Relaxed structures: Sn2Ge5Si

The amount of In in Sn2Ge5Si was varied, by putting it in place of one Sn atom (next to 1 Ge and 3 Si) in cells of 32 and 16 atoms. In each cell the atoms and the lattice relaxed.

Sn2Ge5Si (P3m1), relaxed in LDA (CP2K):
{"group": "P3m1", "cell": {"a": 4.086, "c": 13.403}, "sites": [["Ge", "1a", 0, 0, 0.0818], ["Ge", "1a", 0, 0, 0.4049], ["Ge", "1a", 0, 0, 0.9021], ["Ge", "1b", "1/3", "2/3", 0.8449], ["Ge", "1c", "2/3", "1/3", 0.3483], ["Si", "1b", "1/3", "2/3", 0.6662], ["Sn", "1a", 0, 0, 0.5989], ["Sn", "1c", "2/3", "1/3", 0.1529]]}

In substituting for Sn (next to 1 Ge and 3 Si) in Sn2Ge5Si (P3m1), 12.5% In, relaxed in r2SCAN (VASP):
{"group": "P3m1", "cell": {"a": 8.285, "c": 13.671}, "sites": [["Ge", "1a", 0, 0, 0.0804], ["Ge", "1a", 0, 0, 0.4072], ["Ge", "1a", 0, 0, 0.9019], ["Ge", "1b", "1/3", "2/3", 0.3489], ["Ge", "1c", "2/3", "1/3", 0.8436], ["Ge", "3d", 0.0001, 0.5, 0.9024], ["Ge", "3d", 0.0002, 0.5001, 0.0805], ["Ge", "3d", 0.1674, 0.3349, 0.8432], ["Ge", "3d", 0.3312, 0.1656, 0.3478], ["Ge", "3d", 0.5005, 0.001, 0.4054], ["In", "1a", 0, 0, 0.5981], ["Si", "1c", "2/3", "1/3", 0.6664], ["Si", "3d", 0.1654, 0.3309, 0.6675], ["Sn", "1b", "1/3", "2/3", 0.1537], ["Sn", "3d", 0.0026, 0.5013, 0.5999], ["Sn", "3d", 0.334, 0.167, 0.1533]]}

In substituting for Sn (next to 1 Ge and 3 Si) in Sn2Ge5Si (P3m1), 12.5% In, relaxed in PBEsol (VASP):
{"group": "P3m1", "cell": {"a": 8.272, "c": 13.636}, "sites": [["Ge", "1a", 0, 0, 0.0799], ["Ge", "1a", 0, 0, 0.4074], ["Ge", "1a", 0, 0, 0.901], ["Ge", "1b", "1/3", "2/3", 0.3498], ["Ge", "1c", "2/3", "1/3", 0.8436], ["Ge", "3d", 0.0001, 0.5001, 0.0799], ["Ge", "3d", 0.1674, 0.3349, 0.8433], ["Ge", "3d", 0.3313, 0.1656, 0.3488], ["Ge", "3d", 0.5, 0.0001, 0.9014], ["Ge", "3d", 0.5005, 0.001, 0.4052], ["In", "1a", 0, 0, 0.5979], ["Si", "1c", "2/3", "1/3", 0.6661], ["Si", "3d", 0.1652, 0.3304, 0.6673], ["Sn", "1b", "1/3", "2/3", 0.1546], ["Sn", "3d", 0.0028, 0.5014, 0.5996], ["Sn", "3d", 0.3341, 0.167, 0.1543]]}

In substituting for Sn (next to 1 Ge and 3 Si) in Sn2Ge5Si (P3m1), 12.5% In, relaxed in LDA (CP2K):
{"group": "P3m1", "cell": {"a": 8.157, "c": 13.45}, "sites": [["Ge", "1a", 0, 0, 0.0811], ["Ge", "1a", 0, 0, 0.4061], ["Ge", "1a", 0, 0, 0.9022], ["Ge", "1b", "1/3", "2/3", 0.3485], ["Ge", "1c", "2/3", "1/3", 0.8441], ["Ge", "3d", 0.1676, 0.3352, 0.844], ["Ge", "3d", 0.3315, 0.1658, 0.3474], ["Ge", "3d", 0.5, 0, 0.0813], ["Ge", "3d", 0.5, 0.0001, 0.9029], ["Ge", "3d", 0.5004, 0.0008, 0.4051], ["In", "1a", 0, 0, 0.5968], ["Si", "1c", "2/3", "1/3", 0.6659], ["Si", "3d", 0.1657, 0.3315, 0.6674], ["Sn", "1b", "1/3", "2/3", 0.1534], ["Sn", "3d", 0.0024, 0.5012, 0.5992], ["Sn", "3d", 0.334, 0.167, 0.1533]]}

In substituting for Sn (next to 1 Ge and 3 Si) in Sn2Ge5Si (P3m1), 25% In, spin-polarized, relaxed in r2SCAN (VASP):
16
Lattice="0 2.0637 -3.5744 0 2.0637 3.5744 27.5432 0 0" pbc="T T T"
Sn 2.102 2.064 -1.191
Ge 4.763 2.064 -1.191
Sn 15.917 2.064 -1.191
Ge 18.58 2.064 -1.191
Ge 1.062 0 0
Ge 5.572 0 0
In 8.219 0 0
Ge 12.462 0 0
Ge 14.907 0 0
Ge 19.366 0 0
Sn 22.014 0 0
Ge 26.171 0 0
Si 9.256 2.064 1.191
Ge 11.639 2.064 1.191
Si 22.948 2.064 1.191
Ge 25.368 2.064 1.191

In substituting for Sn (next to 1 Ge and 3 Si) in Sn2Ge5Si (P3m1), 25% In, spin-polarized, relaxed in PBEsol (VASP):
16
Lattice="0 2.0586 -3.5657 0 2.0586 3.5657 27.4933 0 0" pbc="T T T"
Sn 2.114 2.059 -1.189
Ge 4.768 2.059 -1.189
Sn 15.889 2.059 -1.189
Ge 18.545 2.059 -1.189
Ge 1.06 0 0
Ge 5.574 0 0
In 8.21 0 0
Ge 12.428 0 0
Ge 14.873 0 0
Ge 19.328 0 0
Sn 21.968 0 0
Ge 26.123 0 0
Si 9.227 2.059 1.189
Ge 11.611 2.059 1.189
Si 22.906 2.059 1.189
Ge 25.323 2.059 1.189
